Relaxed structures: MgZn5O6

In MgZn5O6, every Mg atom was replaced by Ca, Cu or Cd. Each began in the structure of MgZn5O6, and the atoms and the lattice relaxed within its symmetry.

CdZn5O6 (P-4m2), relaxed in PBE (VASP):
{"group": "P-4m2", "cell": {"a": 3.322, "c": 14.231}, "sites": [["Cd", "1c", 0.5, 0.5, 0.5], ["O", "2g", 0, 0.5, 0.0795], ["O", "2g", 0, 0.5, 0.3969], ["O", "2g", 0, 0.5, 0.7616], ["Zn", "1a", 0, 0, 0], ["Zn", "2e", 0, 0, 0.3179], ["Zn", "2f", 0.5, 0.5, 0.159]]}

CdZn5O6 (P-4m2), held on the lattice of MgZn5O6, relaxed in PBE (VASP):
{"group": "P-4m2", "cell": {"a": 3.278, "c": 13.802}, "sites": [["Cd", "1c", 0.5, 0.5, 0.5], ["O", "2g", 0, 0.5, 0.0794], ["O", "2g", 0, 0.5, 0.3963], ["O", "2g", 0, 0.5, 0.762], ["Zn", "1a", 0, 0, 0], ["Zn", "2e", 0, 0, 0.3174], ["Zn", "2f", 0.5, 0.5, 0.1588]]}
